Trigonal Nb6WC2P5 from first principles

Nb6WC2P5 was derived from Nb6WC2N5 (P3m1; itself made from NbN by substitution) by replacing N by P.

How was it computed?
VASP relaxed the cell in PBEsol, with PBE PAW potentials (C, P, Nb_sv, W_sv), a 520 eV cutoff, Gaussian smearing of 0.1 eV. A copy was also relaxed with the machine-learned potential PET-OMAD-S.

Computing times, on virtual CPUs of a shared server
Method | k-points | One run
PBEsol (VASP) | 11×11×2 | 7.5 min on 2 CPUs
revTPSS (VASP) | 11×11×2 | 47 min on 4 CPUs
PET-OMAD-S | n/a | under 1 s on 1 CPU
One run is the wall time to compute the 14-atom cell from scratch, at fixed geometry with those k-points, plus any analysis of its bands, orbitals and charges, which differs between methods.

The density of states is a broadened average over interpolated bands, and can be 20% or more from the value at the Fermi level itself. The formation energy's elemental references include diamond-cubic C and orthorhombic P.

Where are the atoms?
Trigonal, P3m1 (No. 156), with a = 3.175 Å, c = 22.592 Å
C 1a (0, 0, 0.0029), 1a (0, 0, 0.2807)
P 1a (0, 0, 0.1417), 1a (0, 0, 0.4199), 1a (0, 0, 0.5707), 1a (0, 0, 0.7209), 1a (0, 0, 0.8635)
Nb 1b (1/3, 2/3, 0.0649), 1b (1/3, 2/3, 0.2188), 1b (1/3, 2/3, 0.3422), 1b (1/3, 2/3, 0.4947), 1b (1/3, 2/3, 0.6455), 1b (1/3, 2/3, 0.9414)
W 1b (1/3, 2/3, 0.7921)

What is known of its stability?
At 0 K, PET-OMAD-S finds no imaginary vibration in a supercell of 56 atoms.

What does the calculation predict?
Method | Formation energy (eV/atom) | Volume per atom (Å³) | Bulk modulus (GPa) | Density of states within 0.4 eV of E_F (states/eV per atom)
PBEsol | −0.726 | 14.09 | n/a | 0.37
PET-OMAD-S | n/a | 14.06 | 210 | n/a

It has no band gap in PBEsol, and the states at the Fermi level are mainly Nb d.